Relaxed structures: Sr2SiGeH12

Biaxial strain was applied to Sr2SiGeH12 in the (0001) plane. Positive strain is tensile. The atoms and the rest of the lattice relaxed, so that the only stress is the imposed one.

Sr2SiGeH12 (R-3m), relaxed in SOGGA (VASP):
{"group": "R-3m", "cell": {"a": 6.568, "c": 12.357}, "sites": [["Ge", "3b", 0, 0, 0.5], ["H", "18h", 0.0982, 0.5491, 0.0842], ["H", "18h", 0.1066, 0.5533, 0.5885], ["Si", "3a", 0, 0, 0], ["Sr", "6c", 0, 0, 0.249]]}

Sr2SiGeH12 (R-3m), -1.2% biaxial strain in the (0001) plane, relaxed in HSE06 (VASP):
{"group": "R-3m", "cell": {"a": 6.601, "c": 12.538}, "sites": [["Ge", "3b", 0, 0, 0.5], ["H", "18h", 0.101, 0.5505, 0.0866], ["H", "18h", 0.1103, 0.5552, 0.5908], ["Si", "3a", 0, 0, 0], ["Sr", "6c", 0, 0, 0.2488]]}

Sr2SiGeH12 (R-3m), -1.2% biaxial strain in the (0001) plane, relaxed in PBEsol (VASP):
{"group": "R-3m", "cell": {"a": 6.509, "c": 12.418}, "sites": [["Ge", "3b", 0, 0, 0.5], ["H", "18h", 0.0973, 0.5487, 0.0846], ["H", "18h", 0.1059, 0.5529, 0.589], ["Si", "3a", 0, 0, 0], ["Sr", "6c", 0, 0, 0.249]]}

Sr2SiGeH12 (R-3m), -1.2% biaxial strain in the (0001) plane, relaxed in r2SCAN (VASP):
{"group": "R-3m", "cell": {"a": 6.577, "c": 12.564}, "sites": [["Ge", "3b", 0, 0, 0.5], ["H", "18h", 0.1006, 0.5503, 0.0869], ["H", "18h", 0.1099, 0.5549, 0.591], ["Si", "3a", 0, 0, 0], ["Sr", "6c", 0, 0, 0.249]]}

Sr2SiGeH12 (R-3m), -1.2% biaxial strain in the (0001) plane, relaxed in SOGGA (VASP):
{"group": "R-3m", "cell": {"a": 6.489, "c": 12.374}, "sites": [["Ge", "3b", 0, 0, 0.5], ["H", "18h", 0.0968, 0.5484, 0.084], ["H", "18h", 0.105, 0.5525, 0.5885], ["Si", "3a", 0, 0, 0], ["Sr", "6c", 0, 0, 0.249]]}

Sr2SiGeH12 (R-3m), +1.2% biaxial strain in the (0001) plane, relaxed in HSE06 (VASP):
{"group": "R-3m", "cell": {"a": 6.761, "c": 12.482}, "sites": [["Ge", "3b", 0, 0, 0.5], ["H", "18h", 0.1044, 0.5522, 0.0865], ["H", "18h", 0.1096, 0.2193, 0.924], ["Si", "3a", 0, 0, 0], ["Sr", "6c", 0, 0, 0.2486]]}

Sr2SiGeH12 (R-3m), +1.2% biaxial strain in the (0001) plane, relaxed in PBEsol (VASP):
{"group": "R-3m", "cell": {"a": 6.667, "c": 12.377}, "sites": [["Ge", "3b", 0, 0, 0.5], ["H", "18h", 0.1003, 0.5501, 0.0847], ["H", "18h", 0.1093, 0.5546, 0.589], ["Si", "3a", 0, 0, 0], ["Sr", "6c", 0, 0, 0.2489]]}

Sr2SiGeH12 (R-3m), +1.2% biaxial strain in the (0001) plane, relaxed in r2SCAN (VASP):
{"group": "R-3m", "cell": {"a": 6.737, "c": 12.515}, "sites": [["Ge", "3b", 0, 0, 0.5], ["H", "18h", 0.1038, 0.5519, 0.0869], ["H", "18h", 0.1099, 0.2199, 0.9242], ["Si", "3a", 0, 0, 0], ["Sr", "6c", 0, 0, 0.2489]]}

Sr2SiGeH12 (R-3m), +1.2% biaxial strain in the (0001) plane, relaxed in SOGGA (VASP):
{"group": "R-3m", "cell": {"a": 6.646, "c": 12.338}, "sites": [["Ge", "3b", 0, 0, 0.5], ["H", "18h", 0.0997, 0.5498, 0.0843], ["H", "18h", 0.1083, 0.5542, 0.5886], ["Si", "3a", 0, 0, 0], ["Sr", "6c", 0, 0, 0.2489]]}

Sr2SiGeH12 (R-3m), +2.4% biaxial strain in the (0001) plane, relaxed in HSE06 (VASP):
{"group": "R-3m", "cell": {"a": 6.841, "c": 12.457}, "sites": [["Ge", "3b", 0, 0, 0.5], ["H", "18h", 0.1062, 0.5531, 0.0865], ["H", "18h", 0.1087, 0.2173, 0.9239], ["Si", "3a", 0, 0, 0], ["Sr", "6c", 0, 0, 0.2486]]}

Sr2SiGeH12 (R-3m), +2.4% biaxial strain in the (0001) plane, relaxed in PBEsol (VASP):
{"group": "R-3m", "cell": {"a": 6.746, "c": 12.357}, "sites": [["Ge", "3b", 0, 0, 0.5], ["H", "18h", 0.1019, 0.5509, 0.0848], ["H", "18h", 0.1111, 0.5555, 0.589], ["Si", "3a", 0, 0, 0], ["Sr", "6c", 0, 0, 0.2489]]}

Sr2SiGeH12 (R-3m), +2.4% biaxial strain in the (0001) plane, relaxed in r2SCAN (VASP):
{"group": "R-3m", "cell": {"a": 6.817, "c": 12.49}, "sites": [["Ge", "3b", 0, 0, 0.5], ["H", "18h", 0.1056, 0.5528, 0.0868], ["H", "18h", 0.109, 0.218, 0.9241], ["Si", "3a", 0, 0, 0], ["Sr", "6c", 0, 0, 0.2488]]}

Sr2SiGeH12 (R-3m), +2.4% biaxial strain in the (0001) plane, relaxed in SOGGA (VASP):
{"group": "R-3m", "cell": {"a": 6.725, "c": 12.319}, "sites": [["Ge", "3b", 0, 0, 0.5], ["H", "18h", 0.1013, 0.5506, 0.0844], ["H", "18h", 0.1101, 0.5551, 0.5886], ["Si", "3a", 0, 0, 0], ["Sr", "6c", 0, 0, 0.2489]]}

Sr2SiGeH12 (R-3m), +2.4% biaxial strain in the (0001) plane, other dimensions held, relaxed in HSE06 (VASP):
{"group": "R-3m", "cell": {"a": 6.841, "c": 12.512}, "sites": [["Ge", "3b", 0, 0, 0.5], ["H", "18h", 0.1063, 0.5531, 0.0867], ["H", "18h", 0.1087, 0.2173, 0.9242], ["Si", "3a", 0, 0, 0], ["Sr", "6c", 0, 0, 0.2486]]}

Sr2SiGeH12 (R-3m), +2.4% biaxial strain in the (0001) plane, other dimensions held, relaxed in PBEsol (VASP):
{"group": "R-3m", "cell": {"a": 6.746, "c": 12.398}, "sites": [["Ge", "3b", 0, 0, 0.5], ["H", "18h", 0.1019, 0.551, 0.085], ["H", "18h", 0.1111, 0.2222, 0.9225], ["Si", "3a", 0, 0, 0], ["Sr", "6c", 0, 0, 0.2489]]}

Sr2SiGeH12 (R-3m), +2.4% biaxial strain in the (0001) plane, other dimensions held, relaxed in r2SCAN (VASP):
{"group": "R-3m", "cell": {"a": 6.817, "c": 12.54}, "sites": [["Ge", "3b", 0, 0, 0.5], ["H", "18h", 0.1056, 0.5528, 0.087], ["H", "18h", 0.109, 0.218, 0.9243], ["Si", "3a", 0, 0, 0], ["Sr", "6c", 0, 0, 0.2488]]}

Sr2SiGeH12 (R-3m), +2.4% biaxial strain in the (0001) plane, other dimensions held, relaxed in SOGGA (VASP):
{"group": "R-3m", "cell": {"a": 6.725, "c": 12.356}, "sites": [["Ge", "3b", 0, 0, 0.5], ["H", "18h", 0.1013, 0.5506, 0.0845], ["H", "18h", 0.1101, 0.5551, 0.5887], ["Si", "3a", 0, 0, 0], ["Sr", "6c", 0, 0, 0.2489]]}
